Relaxed structures: LaMoN2

In LaMoN2, every Mo atom was replaced by Ti or W. Each began in the structure of LaMoN2, and the atoms and the lattice relaxed within its symmetry.

LaMoN2 (P4/mmm), relaxed in PBEsol (our DFT code):
{"group": "P4/mmm", "cell": {"a": 4.02, "c": 3.451}, "sites": [["La", "1a", 0, 0, 0], ["Mo", "1d", 0.5, 0.5, 0.5], ["N", "2e", 0, 0.5, 0.5]]}

LaMoN2 (P4/mmm), relaxed in LDA (VASP):
{"group": "P4/mmm", "cell": {"a": 4.004, "c": 3.42}, "sites": [["La", "1a", 0, 0, 0], ["Mo", "1d", 0.5, 0.5, 0.5], ["N", "2e", 0, 0.5, 0.5]]}

LaMoN2 (P4/mmm), relaxed in TM (VASP):
{"group": "P4/mmm", "cell": {"a": 4.049, "c": 3.462}, "sites": [["La", "1a", 0, 0, 0], ["Mo", "1d", 0.5, 0.5, 0.5], ["N", "2e", 0, 0.5, 0.5]]}

LaMoN2 (P4/mmm), relaxed in r2SCAN+SOC (our DFT code):
{"group": "P4/mmm", "cell": {"a": 4.042, "c": 3.52}, "sites": [["La", "1a", 0, 0, 0], ["Mo", "1d", 0.5, 0.5, 0.5], ["N", "2e", 0, 0.5, 0.5]]}

LaMoN2 (P4/mmm), relaxed in vdW-DF-C09 (SIESTA):
{"group": "P4/mmm", "cell": {"a": 4.042, "c": 3.453}, "sites": [["La", "1a", 0, 0, 0], ["Mo", "1d", 0.5, 0.5, 0.5], ["N", "2e", 0, 0.5, 0.5]]}

LaTiN2 (P4/mmm), unstable to distortion according to a learned potential, relaxed in r2SCAN (our DFT code):
{"group": "P4/mmm", "cell": {"a": 4.068, "c": 3.505}, "sites": [["La", "1a", 0, 0, 0], ["N", "2e", 0, 0.5, 0.5], ["Ti", "1d", 0.5, 0.5, 0.5]]}

LaTiN2 (P4/mmm), unstable to distortion according to a learned potential, relaxed in PBEsol (our DFT code):
{"group": "P4/mmm", "cell": {"a": 4.038, "c": 3.456}, "sites": [["La", "1a", 0, 0, 0], ["N", "2e", 0, 0.5, 0.5], ["Ti", "1d", 0.5, 0.5, 0.5]]}

LaTiN2 (P4/mmm), unstable to distortion according to a learned potential, relaxed in LDA (VASP):
{"group": "P4/mmm", "cell": {"a": 4.016, "c": 3.419}, "sites": [["La", "1a", 0, 0, 0], ["N", "2e", 0, 0.5, 0.5], ["Ti", "1d", 0.5, 0.5, 0.5]]}

LaTiN2 (P4/mmm), unstable to distortion according to a learned potential, relaxed in TM (VASP):
{"group": "P4/mmm", "cell": {"a": 4.068, "c": 3.483}, "sites": [["La", "1a", 0, 0, 0], ["N", "2e", 0, 0.5, 0.5], ["Ti", "1d", 0.5, 0.5, 0.5]]}

LaTiN2 (P4/mmm), unstable to distortion according to a learned potential, relaxed in r2SCAN+SOC (our DFT code):
{"group": "P4/mmm", "cell": {"a": 4.068, "c": 3.505}, "sites": [["La", "1a", 0, 0, 0], ["N", "2e", 0, 0.5, 0.5], ["Ti", "1d", 0.5, 0.5, 0.5]]}

LaTiN2 (P4/mmm), unstable to distortion according to a learned potential, relaxed in vdW-DF-C09 (SIESTA):
{"group": "P4/mmm", "cell": {"a": 4.053, "c": 3.467}, "sites": [["La", "1a", 0, 0, 0], ["N", "2e", 0, 0.5, 0.5], ["Ti", "1d", 0.5, 0.5, 0.5]]}

LaWN2 (P4/mmm), unstable to distortion according to a learned potential, relaxed in LDA (VASP):
{"group": "P4/mmm", "cell": {"a": 4.013, "c": 3.419}, "sites": [["La", "1a", 0, 0, 0], ["N", "2e", 0, 0.5, 0.5], ["W", "1d", 0.5, 0.5, 0.5]]}

LaWN2 (P4/mmm), unstable to distortion according to a learned potential, relaxed in TM (VASP):
{"group": "P4/mmm", "cell": {"a": 4.049, "c": 3.463}, "sites": [["La", "1a", 0, 0, 0], ["N", "2e", 0, 0.5, 0.5], ["W", "1d", 0.5, 0.5, 0.5]]}

LaWN2 (P4/mmm), unstable to distortion according to a learned potential, relaxed in r2SCAN+SOC (our DFT code):
{"group": "P4/mmm", "cell": {"a": 4.037, "c": 3.535}, "sites": [["La", "1a", 0, 0, 0], ["N", "2e", 0, 0.5, 0.5], ["W", "1d", 0.5, 0.5, 0.5]]}

LaWN2 (P4/mmm), unstable to distortion according to a learned potential, relaxed in vdW-DF-C09 (SIESTA):
{"group": "P4/mmm", "cell": {"a": 4.043, "c": 3.46}, "sites": [["La", "1a", 0, 0, 0], ["N", "2e", 0, 0.5, 0.5], ["W", "1d", 0.5, 0.5, 0.5]]}

LaTiN2 (P4/mmm), held on the lattice of LaMoN2, relaxed in r2SCAN (our DFT code):
{"group": "P4/mmm", "cell": {"a": 4.042, "c": 3.521}, "sites": [["La", "1a", 0, 0, 0], ["N", "2e", 0, 0.5, 0.5], ["Ti", "1d", 0.5, 0.5, 0.5]]}

LaTiN2 (P4/mmm), held on the lattice of LaMoN2, relaxed in PBEsol (our DFT code):
{"group": "P4/mmm", "cell": {"a": 4.02, "c": 3.451}, "sites": [["La", "1a", 0, 0, 0], ["N", "2e", 0, 0.5, 0.5], ["Ti", "1d", 0.5, 0.5, 0.5]]}

LaTiN2 (P4/mmm), held on the lattice of LaMoN2, relaxed in LDA (VASP):
{"group": "P4/mmm", "cell": {"a": 4.004, "c": 3.42}, "sites": [["La", "1a", 0, 0, 0], ["N", "2e", 0, 0.5, 0.5], ["Ti", "1d", 0.5, 0.5, 0.5]]}

LaTiN2 (P4/mmm), held on the lattice of LaMoN2, relaxed in TM (VASP):
{"group": "P4/mmm", "cell": {"a": 4.049, "c": 3.462}, "sites": [["La", "1a", 0, 0, 0], ["N", "2e", 0, 0.5, 0.5], ["Ti", "1d", 0.5, 0.5, 0.5]]}

LaTiN2 (P4/mmm), held on the lattice of LaMoN2, relaxed in r2SCAN+SOC (our DFT code):
{"group": "P4/mmm", "cell": {"a": 4.042, "c": 3.52}, "sites": [["La", "1a", 0, 0, 0], ["N", "2e", 0, 0.5, 0.5], ["Ti", "1d", 0.5, 0.5, 0.5]]}

LaTiN2 (P4/mmm), held on the lattice of LaMoN2, relaxed in vdW-DF-C09 (SIESTA):
{"group": "P4/mmm", "cell": {"a": 4.042, "c": 3.454}, "sites": [["La", "1a", 0, 0, 0], ["N", "2e", 0, 0.5, 0.5], ["Ti", "1d", 0.5, 0.5, 0.5]]}
